Computed properties of Li2Pd3SC8 (R-3m)

Li2Pd3SC8 was modelled from Li2Pd3TeO8 (R-3m; itself made from Li2Ni3TeO8 by substitution) by replacing Te by S, then replacing O by C.

PBE: plane-wave DFT, gave the structure
MACE-MPA-0: machine-learned potential, relaxed for itself
r2SCAN: meta-GGA DFT, at the PBE geometry

Computing times, on virtual CPUs of a shared Intel Xeon (Granite Rapids) server
Method | k-points | One run
PBE | 7×7×7 | 2 min on 1 CPU
r2SCAN | 7×7×7 | 4 min on 2 CPUs
MACE-MPA-0 | n/a | under 1 s on 1 CPU
One run is the wall time to compute the 14-atom cell from scratch, at fixed geometry with those k-points, plus any analysis of its bands, orbitals and charges, which differs between methods.

An atom moved by 1.3 Å as the cell relaxed, so its bonds may not be those that it was built with. The cell's proportions changed by 53% as it relaxed. A machine-learned potential finds that this structure, once disturbed, distorts and gains at least 535 meV per atom. The density of states is a broadened average over interpolated bands, and can be 20% or more from the value at the Fermi level itself. The formation energy's elemental references include diamond-cubic C and the S8 molecule.

The crystal is trigonal (R-3m). Its primitive cell in POSCAR format:
Li2Pd3SC8
1.0
2.9313 1.6924 7.7488
-2.9313 1.6924 7.7488
0 -3.3848 7.7488
Li C Pd S
2 8 3 1
Direct
0.0855 0.0855 0.0855
0.9145 0.9145 0.9145
0.2902 0.2902 0.2902
0.3251 0.3251 0.5825
0.3251 0.5825 0.3251
0.5825 0.3251 0.3251
0.4175 0.6749 0.6749
0.6749 0.4175 0.6749
0.6749 0.6749 0.4175
0.7098 0.7098 0.7098
0 0.5 0.5
0.5 0 0.5
0.5 0.5 0
0.5 0.5 0.5

At 0 K, MACE-MPA-0 finds it unstable, with imaginary vibration at the zone centre (down to 298i cm⁻¹). In PBE it is unstable against its elements.

Property | PBE | MACE-MPA-0 | r2SCAN
Formation energy (eV/atom) | 1.462 | 1.301 | n/a
Volume per atom (Å³) | 16.48 | 15.24 | n/a
Density of states within 0.4 eV of E_F (states/eV per atom) | 0.57 | n/a | 0.52

It has no band gap in PBE.